AuCNS (Pnnm)

This crystal was modelled from AgCNS (Pnnm) by replacing Ag by Au.

How was it computed?
The geometry is from PBEsol (our DFT code, 420 eV cutoff) under symmetry constraints. Values from the hybrid HSE06 (our DFT code) and the machine-learned potential PET-OMAD-S+D3(BJ) follow a separate relaxation.

Computing times, on virtual CPUs of a shared AMD EPYC server
Method | k-points | One run
PBEsol (our DFT code) | 4×2×6 | 32 s on 1 CPU
r2SCAN (our DFT code) | 4×2×6 | 39 s on 1 CPU
M11-L (VASP) | 4×2×6 | not given
HISS (our DFT code) | 3×2×5 | 83 s on 2 CPUs
HSE06 (our DFT code) | 3×2×5 | 66 s on 2 CPUs
HSE06 (Quantum ESPRESSO) | 2×1×4 | not given
PET-OMAD-S+D3(BJ) | n/a | under 1 s on 1 CPU
One run is the wall time to compute the 16-atom cell from scratch, at fixed geometry with those k-points, plus any analysis of its bands, orbitals and charges, which differs between methods. Semilocal runs correct the energies, forces and stresses of HISS (our DFT code) and HSE06 (our DFT code) for a coarse k-mesh, and a single run's time leaves them out.

The cell's proportions changed by 24% as it relaxed. A machine-learned potential finds that this structure, once disturbed, distorts and gains at least 102 meV per atom. The formation energy's elemental references include diamond-cubic C and the S8 molecule. The HSE06 k-mesh is coarse, which can put its gap about 0.05 eV off.

What does the calculation predict?
Property | Method and value
Band gap (eV) | PBEsol gives 1.07, HSE06 gives 2.23
Formation energy (eV/atom) | PBEsol gives 0.437, HSE06 gives 0.413, PET-OMAD-S+D3(BJ) gives 0.449
Volume per atom (Å³) | PBEsol gives 19.00, HSE06 gives 21.90, PET-OMAD-S+D3(BJ) gives 17.45
Harmonic-mean electron mass (m_e) | PBEsol gives 0.716, HSE06 gives 0.888

In PBEsol the gap is nearly direct; the valence edge is mainly S p and Au d.

What is known of its stability?
At 0 K, PBEsol finds it unstable, with imaginary vibration at the zone centre (down to 128i cm⁻¹). In PBEsol it is unstable against its elements.

Where are the atoms?
data_AuCNS
_symmetry_space_group_name_H-M 'Pnnm'
_symmetry_Int_Tables_number 58
_cell_length_a 7.756
_cell_length_b 10.525
_cell_length_c 3.723
_cell_angle_alpha 90
_cell_angle_beta 90
_cell_angle_gamma 90
loop_
_atom_site_label
_atom_site_fract_x
_atom_site_fract_y
_atom_site_fract_z
C1 0.6231 0.1466 0
N1 0.7033 0.052 0
S1 0.5059 0.2772 0
Au1 0.1394 0.0989 0